Relaxed structures from a DFT study of Re on Zn's site in ZnInGaO4 (R3m)

They can include metastable forms and reference structures, such as a clean host or a free molecule. Learned potentials proposed many of the starting structures, and made any amorphous part.

A periodic cell (Ga9In9O36ReZn8, charge +5), relaxed in HSE06:
63
Lattice="-4.966 -8.6013 0 4.966 -8.6013 0 -1.6553 -4.7785 8.5883" pbc="T T T"
Zn -0.02 -11.452 0.045
Zn -3.145 -5.649 0.048
Zn -1.642 -3.048 0.048
O -0.004 -15.499 0.291
O -3.469 -9.459 0.307
O 3.493 -9.441 0.29
O -1.664 -12.399 0.594
O 1.634 -12.408 0.603
O -0.023 -9.555 0.595
O -1.604 -6.69 0.598
O 1.631 -6.672 0.566
O 0.029 -3.863 0.598
O 0.012 -17.205 2.255
O -1.555 -14.381 2.357
O 1.579 -14.391 2.408
O 3.325 -11.367 2.407
O 1.749 -8.658 2.357
O -3.318 -11.368 2.454
O -1.741 -8.638 2.457
Ga 1.704 -6.713 2.503
Ga -1.645 -12.417 2.551
Ga 1.648 -12.414 2.553
O 0.01 -11.469 2.593
Ga 0.004 -9.561 2.551
Ga -1.658 -6.705 2.551
Ga 0.016 -3.805 2.551
O 0.023 -5.743 2.658
Ga -0.009 -15.284 2.784
Ga -3.296 -9.56 2.847
Ga 3.305 -9.545 2.785
O -3.183 -15.36 4.423
O -1.7 -12.468 4.473
O 1.752 -12.474 4.498
O -5.012 -12.384 4.509
O 0.021 -9.489 4.473
O -1.709 -6.662 4.51
O -1.581 -18.077 4.594
O -0.029 -15.39 4.594
O -3.385 -9.51 4.66
In 0.106 -5.79 5.271
In 1.583 -14.378 5.513
In -0.008 -11.459 5.468
In 3.316 -11.377 5.514
In -1.671 -14.335 5.623
In -3.314 -11.486 5.624
In -1.637 -8.581 5.624
In 1.652 -8.58 5.625
In -0.003 -17.195 5.841
O -3.383 -13.414 6.593
O 0.026 -13.36 6.598
O -1.633 -10.519 6.588
O 1.656 -10.538 6.599
O -0.002 -7.557 6.594
O -1.692 -16.22 6.688
O -4.997 -10.574 6.71
O -3.268 -7.579 6.71
O -1.64 -4.783 6.823
Zn -3.166 -13.299 8.523
Zn -0.188 -13.28 8.532
Zn -1.647 -10.515 8.541
Zn 1.479 -10.394 8.533
Zn 0.006 -7.806 8.525
Re -6.604 -13.383 8.57

A periodic cell (Ga9In9O36ReZn8, charge +4, net moment 1 μB), relaxed in HSE06:
63
Lattice="-4.966 -8.6013 0 4.966 -8.6013 0 -1.6553 -4.7785 8.5883" pbc="T T T"
Zn -0.016 -11.452 0.023
Re -4.927 -8.635 0.063
Zn -3.198 -5.673 0.054
Zn -1.652 -2.997 0.052
O -3.405 -9.48 0.262
O -0.043 -15.467 0.396
O 3.425 -9.416 0.36
O -1.651 -12.417 0.586
O 1.631 -12.409 0.594
O -0.003 -9.553 0.586
O -1.614 -6.688 0.59
O 1.636 -6.674 0.569
O 0.023 -3.848 0.59
O 0.043 -17.238 2.269
O -1.579 -14.367 2.407
O 1.601 -14.374 2.413
O -3.314 -11.378 2.446
O 3.32 -11.39 2.406
O 1.731 -8.646 2.404
Ga -1.644 -12.418 2.544
Ga 0.005 -9.56 2.544
O -1.731 -8.636 2.451
Ga -1.655 -6.698 2.549
Ga 1.688 -6.704 2.51
Ga 0.011 -3.809 2.55
Ga 1.649 -12.416 2.551
O 0.01 -11.467 2.583
O 0.014 -5.736 2.628
Ga 0.001 -15.282 2.715
Ga 3.303 -9.559 2.739
Ga -3.281 -9.57 2.834
O -3.225 -15.339 4.435
O 1.739 -12.465 4.495
O -5.006 -12.388 4.507
O -1.701 -12.447 4.467
O 0.005 -9.496 4.469
O -1.699 -6.667 4.507
O -1.582 -18.108 4.568
O -0.004 -15.38 4.55
O -3.368 -9.519 4.647
In 0.074 -5.771 5.352
In -0.008 -11.458 5.471
In 1.608 -14.361 5.551
In -1.665 -14.336 5.579
In -3.314 -11.484 5.627
In 3.314 -11.411 5.566
In -1.638 -8.581 5.627
In 1.654 -8.584 5.593
In -0.005 -17.194 5.795
O -3.358 -13.407 6.588
O 0.001 -13.36 6.578
O -1.635 -10.517 6.596
O 1.642 -10.518 6.59
O 0.004 -7.578 6.596
O -1.688 -16.219 6.66
O -4.987 -10.555 6.702
O -3.281 -7.594 6.7
O -1.684 -4.756 6.816
Zn -3.164 -13.303 8.525
Zn -0.133 -13.296 8.528
Zn 1.532 -10.439 8.539
Zn 0.015 -7.799 8.533
Zn -1.647 -10.511 8.552

A periodic cell (Ga9In9O36ReZn8, charge +3, net moment 2 μB), relaxed in HSE06:
63
Lattice="-4.966 -8.6013 0 4.966 -8.6013 0 -1.6553 -4.7785 8.5883" pbc="T T T"
Zn -3.211 -5.677 0
Zn -1.656 -2.982 0
Re 0.005 -17.205 0.131
O -0.011 -15.39 0.422
O -3.387 -9.513 0.432
O 3.39 -9.498 0.42
O -1.655 -12.415 0.564
O 1.634 -12.413 0.57
O -0.009 -9.563 0.564
O -1.637 -6.692 0.568
O 1.646 -6.685 0.551
O 0.01 -3.839 0.568
O 0.003 -17.205 2.273
O -1.61 -14.355 2.425
O 1.615 -14.357 2.428
O 3.31 -11.422 2.427
O 1.695 -8.631 2.424
Ga -1.649 -12.421 2.53
Ga 1.649 -12.42 2.537
O -3.314 -11.425 2.458
Ga 0.001 -9.564 2.53
O -1.694 -8.62 2.459
Ga -1.655 -6.69 2.537
Ga 1.667 -6.697 2.512
Ga 0 -3.823 2.537
O 0.006 -11.472 2.55
O 0.005 -5.737 2.55
Ga -0.004 -15.257 2.666
Ga -3.279 -9.575 2.687
Ga 3.279 -9.571 2.666
O -3.272 -15.314 4.442
O -1.606 -18.129 4.518
O -0.001 -15.349 4.518
O 1.716 -12.459 4.488
O -5.004 -12.412 4.492
O -1.685 -12.444 4.461
O -3.363 -9.528 4.539
O 0.002 -9.521 4.461
O -1.685 -6.663 4.493
In -0.008 -11.464 5.484
In 0.035 -5.754 5.461
In -1.67 -14.337 5.559
In 1.632 -14.349 5.562
In -3.316 -11.478 5.573
In 3.311 -11.441 5.563
In -1.65 -8.591 5.573
In 1.649 -8.588 5.559
In -0.007 -17.199 5.692
O -1.68 -16.232 6.621
O -3.34 -13.391 6.59
O -0.004 -13.369 6.577
O -4.976 -10.536 6.643
O -1.653 -10.513 6.58
O 1.645 -10.515 6.578
O -3.295 -7.625 6.643
O -0.004 -7.613 6.591
O -1.655 -4.779 6.782
Zn -3.219 -13.331 8.536
Zn -0.116 -13.321 8.526
Zn -1.654 -10.514 8.549
Zn 1.545 -10.442 8.526
Zn 0.003 -7.75 8.538
Zn -1.668 -16.24 8.578

A periodic cell (Ga9In9O36ReZn8, charge +2, net moment 1 μB), relaxed in HSE06:
63
Lattice="-4.966 -8.6013 0 4.966 -8.6013 0 -1.6553 -4.7785 8.5883" pbc="T T T"
Zn -3.265 -5.706 0.011
Zn -1.669 -2.939 0.002
Re -4.94 -8.664 0.164
O -3.307 -9.523 0.441
O -0.02 -15.376 0.538
O 3.323 -9.49 0.458
O -1.647 -12.425 0.56
O 1.631 -12.418 0.561
O 0.001 -9.554 0.56
O -1.644 -6.687 0.564
O 1.645 -6.682 0.554
O 0.005 -3.819 0.561
O 0.011 -17.245 2.291
O 3.304 -11.434 2.432
O -1.639 -14.336 2.472
O 1.638 -14.339 2.455
Ga -1.65 -12.418 2.526
Ga 1.649 -12.418 2.534
O 0.004 -11.464 2.531
O -3.311 -11.433 2.458
Ga 0.002 -9.557 2.529
O -1.682 -8.614 2.476
O 1.679 -8.616 2.466
Ga -1.655 -6.686 2.534
Ga 1.657 -6.688 2.519
O 0 -5.727 2.53
Ga -0.002 -3.816 2.533
Ga -0.004 -15.261 2.6
Ga 3.277 -9.572 2.637
Ga -3.275 -9.577 2.659
O -1.616 -18.145 4.51
O -3.299 -15.305 4.456
O 0.005 -15.348 4.481
O -4.991 -12.406 4.481
O -1.679 -12.422 4.459
O 1.695 -12.441 4.481
O -3.353 -9.535 4.526
O -0.001 -9.533 4.467
O -1.675 -6.681 4.482
In -1.666 -14.337 5.522
In -0.006 -11.463 5.498
In 0.009 -5.741 5.501
In 1.646 -14.343 5.558
In -3.317 -11.473 5.567
In 3.309 -11.468 5.587
In -1.652 -8.593 5.569
In 1.65 -8.593 5.552
In -0.009 -17.2 5.66
O -1.676 -16.228 6.608
O -3.321 -13.384 6.577
O -0.014 -13.374 6.562
O -4.975 -10.529 6.642
O -1.656 -10.51 6.588
O 1.645 -10.512 6.59
O -3.305 -7.632 6.633
O -0.002 -7.629 6.594
O -1.658 -4.79 6.7
Zn -3.221 -13.329 8.527
Zn -0.086 -13.326 8.52
Zn 1.593 -10.478 8.548
Zn 0.013 -7.732 8.546
Zn -1.665 -16.234 8.572
Zn -1.658 -10.503 8.559

A periodic cell (Ga9In9O36ReZn8, charge +1), relaxed in HSE06:
63
Lattice="-4.966 -8.6013 0 4.966 -8.6013 0 -1.6553 -4.7785 8.5883" pbc="T T T"
Re 0.004 -17.205 0.169
O -3.294 -9.567 0.496
O -0.021 -15.286 0.566
O -1.658 -12.431 0.559
O 1.646 -12.419 0.55
O 0.004 -9.552 0.559
O 3.295 -9.543 0.561
O -1.668 -6.693 0.56
O 1.66 -6.693 0.551
O -0.004 -3.812 0.559
O 0.014 -17.21 2.308
O -1.659 -14.331 2.52
O 1.652 -14.326 2.499
Ga -1.655 -12.421 2.527
Ga 1.651 -12.421 2.532
O -3.31 -11.455 2.489
O 0.002 -11.469 2.495
O 3.301 -11.469 2.497
Ga -0.002 -9.558 2.527
O -1.667 -8.608 2.49
O 1.651 -8.6 2.518
Ga -1.658 -6.688 2.531
Ga 1.652 -6.688 2.526
O 0 -5.734 2.487
Ga -0.003 -3.821 2.531
Ga -0.003 -15.253 2.585
Ga -3.284 -9.572 2.585
Ga 3.278 -9.573 2.583
O -1.618 -18.145 4.483
O -3.313 -15.29 4.474
O 0.006 -15.33 4.484
O -4.967 -12.421 4.473
O -1.657 -12.415 4.47
O 1.662 -12.427 4.485
O -0.008 -9.56 4.47
O -3.345 -9.538 4.493
O -1.659 -6.692 4.473
In -1.661 -14.336 5.527
In -3.311 -11.47 5.545
In -0.005 -11.465 5.536
In -1.654 -8.6 5.545
In 1.653 -8.596 5.527
In 0.007 -5.739 5.548
In -0.006 -17.199 5.621
In 1.664 -14.334 5.551
In 3.314 -11.477 5.552
O -1.67 -16.238 6.604
O -3.302 -13.372 6.587
O -0.006 -13.384 6.579
O -4.972 -10.523 6.613
O -1.664 -10.507 6.601
O 1.658 -10.505 6.58
O -0.001 -7.656 6.588
O -3.304 -7.635 6.612
O -1.639 -4.789 6.619
Zn -3.262 -13.357 8.545
Zn -0.053 -13.353 8.534
Zn 1.606 -10.481 8.534
Zn 0.004 -7.7 8.546
Zn -1.668 -16.24 8.579
Zn -4.931 -10.483 8.568
Zn -1.662 -10.51 8.583
Zn -3.319 -7.692 8.567

A periodic cell (Ga9In9O36ReZn8, charge +1, net moment 2 μB), relaxed in HSE06:
63
Lattice="-4.966 -8.6013 0 4.966 -8.6013 0 -1.6553 -4.7785 8.5883" pbc="T T T"
Zn -3.266 -5.705 0.015
Zn -1.668 -2.936 0.006
Re -4.933 -8.664 0.162
O -3.309 -9.529 0.426
O -0.025 -15.376 0.525
O 3.327 -9.49 0.459
O -1.645 -12.425 0.557
O 1.63 -12.415 0.561
O 0.003 -9.557 0.557
O -1.643 -6.686 0.56
O 1.646 -6.682 0.552
O 0.004 -3.823 0.558
O 0.014 -17.24 2.286
O 1.634 -14.339 2.442
O -3.312 -11.43 2.447
O 3.303 -11.433 2.424
O -1.639 -14.337 2.467
Ga -1.651 -12.418 2.527
Ga 1.648 -12.418 2.535
O 0.001 -11.463 2.532
Ga 0 -9.556 2.529
O -1.684 -8.614 2.461
O 1.676 -8.615 2.463
Ga -1.656 -6.686 2.534
Ga 1.655 -6.687 2.519
O -0.001 -5.727 2.528
Ga -0.004 -3.815 2.534
Ga -0.004 -15.263 2.607
Ga 3.278 -9.571 2.638
Ga -3.275 -9.575 2.669
O -1.614 -18.144 4.512
O -3.299 -15.304 4.457
O 0.005 -15.349 4.489
O -4.988 -12.404 4.48
O -1.683 -12.422 4.46
O 1.693 -12.442 4.48
O -3.351 -9.535 4.533
O -0.005 -9.53 4.466
O -1.676 -6.684 4.48
In -1.666 -14.336 5.53
In -0.005 -11.463 5.498
In 0.006 -5.738 5.502
In 1.65 -14.342 5.565
In -3.318 -11.474 5.578
In 3.311 -11.469 5.59
In -1.652 -8.591 5.579
In 1.65 -8.593 5.555
In -0.007 -17.201 5.671
O -1.677 -16.229 6.609
O -3.323 -13.388 6.581
O -0.012 -13.373 6.564
O -4.976 -10.532 6.646
O -1.652 -10.512 6.587
O 1.646 -10.513 6.588
O -3.303 -7.63 6.637
O 0 -7.625 6.595
O -1.657 -4.789 6.703
Zn -3.218 -13.329 8.531
Zn -0.083 -13.328 8.521
Zn 1.594 -10.479 8.546
Zn 0.012 -7.736 8.546
Zn -1.664 -16.237 8.569
Zn -1.656 -10.505 8.556

A periodic cell (Ga9In9O36ReZn8, charge +5), relaxed in DD-RSH-CAM:
63
Lattice="-4.966 -8.6013 0 4.966 -8.6013 0 -1.6553 -4.7785 8.5883" pbc="T T T"
Zn -0.018 -11.453 0.044
Zn -3.15 -5.654 0.04
Zn -1.641 -3.039 0.04
O -0.001 -15.522 0.303
O -3.492 -9.445 0.306
O 3.513 -9.432 0.304
O -1.671 -12.403 0.601
O 1.645 -12.414 0.609
O -0.023 -9.548 0.601
O -1.611 -6.69 0.605
O 1.635 -6.674 0.572
O 0.026 -3.855 0.605
O 0.012 -17.204 2.271
O -1.558 -14.381 2.373
O 1.579 -14.391 2.424
O 3.326 -11.367 2.423
O 1.748 -8.655 2.373
O -3.319 -11.37 2.466
O -1.741 -8.635 2.469
Ga 1.704 -6.713 2.504
Ga -1.642 -12.416 2.551
Ga 1.647 -12.414 2.553
O 0.012 -11.47 2.571
Ga 0.004 -9.565 2.552
Ga -1.66 -6.705 2.554
O 0.022 -5.742 2.643
Ga 0.015 -3.804 2.554
Ga -0.01 -15.282 2.785
Ga 3.302 -9.546 2.785
Ga -3.292 -9.563 2.85
O -3.191 -15.355 4.425
O -1.693 -12.463 4.47
O 1.747 -12.472 4.5
O -5.014 -12.392 4.513
O 0.019 -9.498 4.471
O -1.704 -6.657 4.513
O -1.583 -18.082 4.592
O -0.025 -15.385 4.592
O -3.381 -9.512 4.657
In 0.104 -5.789 5.269
In 1.589 -14.375 5.507
In -0.007 -11.459 5.471
In 3.316 -11.384 5.507
In -1.67 -14.333 5.614
In -3.312 -11.486 5.614
In -1.636 -8.582 5.615
In 1.651 -8.582 5.615
In -0.002 -17.196 5.83
O -3.373 -13.411 6.578
O 0.024 -13.363 6.585
O -1.635 -10.519 6.587
O 1.658 -10.534 6.586
O 0.001 -7.567 6.579
O -1.69 -16.221 6.674
O -4.996 -10.57 6.692
O -3.271 -7.582 6.692
O -1.649 -4.778 6.85
Zn -3.167 -13.296 8.521
Zn -0.181 -13.282 8.531
Zn 1.483 -10.398 8.531
Zn 0.003 -7.805 8.522
Re -6.61 -13.383 8.577
Zn -1.648 -10.513 8.555

A periodic cell (Ga9In9O36ReZn8, charge +4, net moment 1 μB), relaxed in DD-RSH-CAM:
63
Lattice="-4.966 -8.6013 0 4.966 -8.6013 0 -1.6553 -4.7785 8.5883" pbc="T T T"
Zn -0.014 -11.453 0.025
Zn -3.2 -5.677 0.049
Zn -1.651 -2.993 0.045
Re -4.933 -8.631 0.06
O -3.423 -9.469 0.258
O -0.04 -15.472 0.406
O 3.433 -9.415 0.365
O -1.657 -12.418 0.593
O 1.639 -12.413 0.601
O -0.004 -9.548 0.594
O -1.619 -6.688 0.599
O 1.639 -6.675 0.577
O 0.021 -3.843 0.599
O 0.04 -17.238 2.274
O -1.579 -14.368 2.418
O 1.602 -14.374 2.425
O 3.321 -11.391 2.418
O 1.732 -8.646 2.417
Ga -1.642 -12.417 2.545
O -3.315 -11.378 2.456
Ga 0.005 -9.562 2.546
O -1.733 -8.635 2.462
Ga 1.69 -6.705 2.513
Ga 1.648 -12.415 2.553
O 0.011 -11.467 2.566
Ga -1.655 -6.698 2.553
O 0.016 -5.736 2.612
Ga 0.011 -3.809 2.553
Ga 0.002 -15.278 2.719
Ga 3.3 -9.563 2.745
Ga -3.28 -9.571 2.837
O -3.23 -15.337 4.437
O 1.736 -12.463 4.496
O -5.007 -12.395 4.51
O -1.695 -12.443 4.464
O 0.004 -9.503 4.467
O -1.693 -6.662 4.51
O -1.583 -18.114 4.569
O 0.001 -15.377 4.55
O -3.366 -9.521 4.644
In 0.075 -5.771 5.354
In 1.614 -14.357 5.548
In -0.006 -11.458 5.475
In -1.663 -14.335 5.571
In -3.313 -11.484 5.619
In 3.313 -11.419 5.565
In -1.638 -8.582 5.619
In 1.653 -8.586 5.585
In -0.004 -17.195 5.786
O -1.685 -16.22 6.648
O -3.35 -13.405 6.575
O -0.002 -13.363 6.567
O -1.637 -10.516 6.591
O 1.644 -10.514 6.578
O 0.005 -7.586 6.582
O -4.985 -10.552 6.686
O -3.283 -7.597 6.683
O -1.698 -4.747 6.83
Zn -3.169 -13.302 8.524
Zn -0.128 -13.298 8.528
Zn 1.536 -10.443 8.539
Zn 0.012 -7.796 8.532
Zn -1.648 -10.509 8.562

A periodic cell (Ga9In9O36ReZn8, charge +3, net moment 2 μB), relaxed in DD-RSH-CAM:
63
Lattice="-4.966 -8.6013 0 4.966 -8.6013 0 -1.6553 -4.7785 8.5883" pbc="T T T"
Zn -3.213 -5.679 0.002
Zn -1.655 -2.98 0.002
Re 0.003 -17.204 0.138
O -0.01 -15.397 0.431
O -3.396 -9.508 0.439
O 3.398 -9.496 0.429
O -1.656 -12.415 0.572
O 1.638 -12.415 0.578
O -0.009 -9.561 0.572
O -1.638 -6.691 0.577
O 1.645 -6.685 0.56
O 0.009 -3.839 0.577
O 0.003 -17.205 2.275
O -1.608 -14.356 2.429
O 1.613 -14.358 2.431
O 3.309 -11.42 2.43
O 1.696 -8.632 2.428
Ga -1.648 -12.421 2.531
Ga 1.649 -12.42 2.539
O 0.007 -11.472 2.546
O -3.314 -11.423 2.461
Ga 0.001 -9.565 2.531
O -1.696 -8.62 2.463
Ga -1.656 -6.69 2.54
Ga 1.667 -6.697 2.514
O 0.004 -5.737 2.548
Ga 0 -3.823 2.54
Ga -0.004 -15.257 2.669
Ga -3.279 -9.575 2.689
Ga 3.279 -9.571 2.669
O -3.273 -15.314 4.441
O -1.608 -18.13 4.515
O -0.001 -15.347 4.515
O 1.716 -12.459 4.488
O -5.007 -12.415 4.494
O -1.683 -12.442 4.458
O -3.361 -9.529 4.536
O 0.002 -9.524 4.459
O -1.683 -6.659 4.494
In -0.008 -11.463 5.482
In 0.038 -5.756 5.46
In 1.629 -14.351 5.558
In -1.67 -14.337 5.552
In -3.316 -11.478 5.567
In 3.311 -11.438 5.558
In -1.649 -8.592 5.567
In 1.649 -8.588 5.553
In -0.007 -17.199 5.68
O -1.678 -16.233 6.609
O -3.336 -13.389 6.579
O -0.005 -13.37 6.567
O -4.974 -10.533 6.631
O -1.654 -10.513 6.57
O 1.645 -10.512 6.568
O -3.297 -7.628 6.631
O -0.004 -7.617 6.58
O -1.658 -4.776 6.791
Zn -3.221 -13.33 8.539
Zn -0.113 -13.321 8.529
Zn 1.547 -10.445 8.529
Zn 0.002 -7.749 8.54
Zn -1.666 -16.241 8.58
Zn -1.655 -10.514 8.553

A periodic cell (Ga9In9O36ReZn8, charge +2, net moment 1 μB), relaxed in DD-RSH-CAM:
63
Lattice="-4.966 -8.6013 0 4.966 -8.6013 0 -1.6553 -4.7785 8.5883" pbc="T T T"
Zn -3.264 -5.706 0.012
Zn -1.668 -2.938 0.003
Re -4.944 -8.66 0.171
O -3.318 -9.518 0.45
O -0.018 -15.376 0.548
O 3.329 -9.489 0.467
O -1.649 -12.425 0.569
O 1.635 -12.419 0.57
O 0 -9.553 0.569
O -1.645 -6.688 0.574
O 1.645 -6.682 0.564
O 0.004 -3.819 0.57
O 0.01 -17.243 2.295
O 3.304 -11.432 2.435
O -1.638 -14.338 2.473
O 1.637 -14.339 2.457
Ga -1.649 -12.418 2.529
Ga 1.649 -12.419 2.536
O 0.005 -11.465 2.528
O -3.311 -11.431 2.461
Ga 0.002 -9.559 2.531
O -1.683 -8.616 2.479
O 1.68 -8.618 2.469
Ga -1.655 -6.686 2.537
Ga 1.657 -6.688 2.522
O 0 -5.728 2.529
Ga -0.003 -3.816 2.536
Ga -0.003 -15.26 2.601
Ga 3.277 -9.573 2.64
Ga -3.276 -9.576 2.661
O -1.618 -18.145 4.506
O -3.299 -15.304 4.456
O 0.005 -15.346 4.477
O -4.992 -12.408 4.481
O -1.677 -12.423 4.457
O 1.695 -12.441 4.481
O -3.351 -9.536 4.522
O -0.001 -9.535 4.465
O -1.673 -6.679 4.483
In -1.665 -14.337 5.518
In -0.006 -11.463 5.495
In 1.65 -8.593 5.545
In 0.011 -5.741 5.5
In -0.008 -17.2 5.648
In 1.646 -14.343 5.554
In -3.316 -11.473 5.561
In 3.31 -11.466 5.581
In -1.652 -8.593 5.562
O -1.673 -16.23 6.597
O -3.319 -13.382 6.568
O -0.014 -13.375 6.553
O -4.974 -10.527 6.629
O -1.657 -10.509 6.578
O 1.646 -10.511 6.58
O -3.307 -7.634 6.62
O -0.002 -7.632 6.584
O -1.659 -4.788 6.701
Zn -3.225 -13.331 8.531
Zn -0.083 -13.328 8.524
Zn 0.012 -7.729 8.549
Zn -1.664 -16.236 8.575
Zn -1.658 -10.503 8.564
Zn 1.594 -10.479 8.551

A periodic cell (Ga9In9O36ReZn8, charge +1), relaxed in DD-RSH-CAM:
63
Lattice="-4.966 -8.6013 0 4.966 -8.6013 0 -1.6553 -4.7785 8.5883" pbc="T T T"
Re -0.001 -17.202 0.173
O -0.005 -15.278 0.562
O -1.656 -12.424 0.568
O 1.647 -12.42 0.566
O -3.297 -9.565 0.578
O -0.001 -9.557 0.568
O 3.296 -9.56 0.559
O -1.662 -6.693 0.567
O 1.661 -6.693 0.559
O -0.001 -3.816 0.567
O 0.001 -17.203 2.319
O -1.653 -14.335 2.507
O 1.653 -14.332 2.497
Ga -1.654 -12.424 2.533
Ga 1.652 -12.422 2.535
O -3.307 -11.469 2.501
O 0 -11.468 2.506
O 3.307 -11.468 2.496
Ga 0.001 -9.558 2.533
O -1.652 -8.604 2.502
O 1.657 -8.603 2.506
Ga -1.653 -6.689 2.533
Ga 1.655 -6.689 2.527
O 0.003 -5.735 2.494
Ga 0.001 -3.825 2.533
Ga -0.001 -15.256 2.579
Ga -3.278 -9.576 2.569
Ga 3.28 -9.574 2.578
O -1.624 -18.145 4.476
O -3.313 -15.29 4.473
O 0.003 -15.325 4.477
O -4.972 -12.422 4.475
O -1.66 -12.425 4.474
O 1.661 -12.427 4.478
O -0.001 -9.553 4.475
O -3.342 -9.539 4.475
O -1.66 -6.686 4.475
In -1.662 -14.337 5.531
In 1.656 -14.335 5.543
In -3.314 -11.467 5.535
In -0.005 -11.465 5.526
In 3.31 -11.47 5.544
In -1.658 -8.598 5.535
In 1.654 -8.595 5.531
In -0.005 -5.731 5.536
In -0.004 -17.2 5.596
O -1.667 -16.239 6.592
O -3.318 -13.377 6.583
O -0.007 -13.381 6.575
O -4.97 -10.517 6.597
O -1.664 -10.507 6.582
O 1.654 -10.505 6.575
O -3.308 -7.64 6.596
O -0.005 -7.64 6.584
O -1.66 -4.776 6.611
Zn -0.055 -13.36 8.545
Zn 1.611 -10.476 8.546
Zn -1.662 -16.244 8.581
Zn -3.266 -13.36 8.555
Zn -4.928 -10.481 8.569
Zn -1.659 -10.511 8.579
Zn -3.319 -7.696 8.568
Zn 0.006 -7.695 8.555

A periodic cell (Ga9In9O36ReZn8, charge +1, net moment 2 μB), relaxed in DD-RSH-CAM:
63
Lattice="-4.966 -8.6013 0 4.966 -8.6013 0 -1.6553 -4.7785 8.5883" pbc="T T T"
Zn -3.266 -5.705 0.015
Zn -1.669 -2.936 0.006
Re -4.938 -8.662 0.164
O -3.32 -9.522 0.436
O -0.023 -15.378 0.536
O 3.333 -9.489 0.468
O -1.647 -12.426 0.567
O 1.633 -12.417 0.57
O 0.002 -9.556 0.567
O -1.644 -6.687 0.569
O 1.646 -6.683 0.561
O 0.004 -3.822 0.567
O 0.012 -17.238 2.29
O 1.633 -14.34 2.447
O 3.303 -11.431 2.429
O -1.638 -14.338 2.47
Ga -1.651 -12.418 2.529
Ga 1.648 -12.418 2.536
O 0.002 -11.464 2.528
O -3.311 -11.428 2.451
Ga 0.001 -9.558 2.531
O -1.686 -8.616 2.466
O 1.678 -8.616 2.466
Ga -1.656 -6.685 2.535
Ga 1.655 -6.688 2.521
O -0.001 -5.727 2.525
Ga -0.004 -3.815 2.534
Ga -0.004 -15.26 2.609
Ga 3.278 -9.571 2.641
Ga -3.277 -9.574 2.671
O -1.616 -18.144 4.509
O -3.3 -15.303 4.455
O 0.005 -15.346 4.486
O -4.988 -12.408 4.478
O -1.68 -12.422 4.458
O 1.693 -12.441 4.478
O -3.35 -9.535 4.53
O -0.004 -9.533 4.464
O -1.674 -6.681 4.479
In -1.667 -14.337 5.526
In -0.004 -11.463 5.497
In 1.65 -8.592 5.55
In 0.007 -5.739 5.501
In 1.652 -14.342 5.559
In -3.319 -11.475 5.571
In 3.312 -11.47 5.582
In -1.651 -8.59 5.572
In -0.007 -17.201 5.66
O -1.674 -16.231 6.6
O -3.321 -13.386 6.572
O -0.011 -13.376 6.555
O -4.976 -10.531 6.634
O -1.654 -10.511 6.577
O 1.649 -10.513 6.579
O -3.304 -7.631 6.624
O 0.001 -7.628 6.585
O -1.657 -4.787 6.702
Zn -3.223 -13.331 8.535
Zn -0.081 -13.33 8.524
Zn 1.596 -10.48 8.55
Zn 0.012 -7.733 8.549
Zn -1.663 -16.238 8.573
Zn -1.657 -10.505 8.561
